Computed properties of SnIr3O8 (Immm)

SnIr3O8 was modelled from RuO2 (P42/mnm) by replacing 75% of the Ru by Ir in an ordered pattern, then replacing Ru by Sn.

The geometry is from r2SCAN (our DFT code, 500 eV cutoff) under symmetry constraints. Values from the hybrid HSE06 (our DFT code) and the machine-learned potential MACE-MPA-0 follow a separate relaxation.

Computing times, on virtual CPUs of a shared AMD EPYC server
Method | k-points | One run
r2SCAN (our DFT code) | 7×7×7 | 77 s on 1 CPU
r2SCAN (VASP) | 7×7×7 | not given
TM (VASP) | 7×7×7 | not given
r2SCAN+rVV10 (our DFT code) | 7×7×7 | 62 s on 1 CPU
HSE06 (our DFT code) | 7×7×7 | 68 s on 8 CPUs
MACE-MPA-0 | n/a | under 1 s on 1 CPU
One run is the wall time to compute the 12-atom cell from scratch, at fixed geometry with those k-points, plus any analysis of its bands, orbitals and charges, which differs between methods.

HSE06 tends to make a metal's bands too wide and its moments too large, so a GGA is often nearer to measurement. The density of states is a broadened average over interpolated bands, and can be 20% or more from the value at the Fermi level itself.

Method | Formation energy (eV/atom) | Volume per atom (Å³) | Bulk modulus (GPa) | Density of states within 0.4 eV of E_F (states/eV per atom)
r2SCAN | −1.117 | 11.01 | n/a | 0.45
HSE06 | −0.927 | 10.87 | n/a | 0.33
MACE-MPA-0 | n/a | 11.53 | 219 | n/a

It has no band gap in r2SCAN, and the states at the Fermi level are mainly Ir d and O p. It has none in HSE06 either.

At 0 K, MACE-MPA-0 finds no imaginary vibration at the zone centre.

The crystal is orthorhombic (Immm). Its primitive cell in POSCAR format:
SnIr3O8
1.0
-3.1827 3.2161 -3.2276
-3.1827 -3.2161 -3.2276
-3.1827 -3.2161 3.2276
O Ir Sn
8 3 1
Direct
0.0056 0.3047 0.7009
0.4944 0.3047 0.1897
0.0056 0.6953 0.3103
0.4944 0.6953 0.7991
0.9418 0.8082 0.75
0.4357 0.8143 0.25
0.5582 0.1918 0.75
0.0643 0.1857 0.25
0.0002 0 0.0002
0.4998 0 0.4998
0.25 0.5 0.75
0.75 0.5 0.25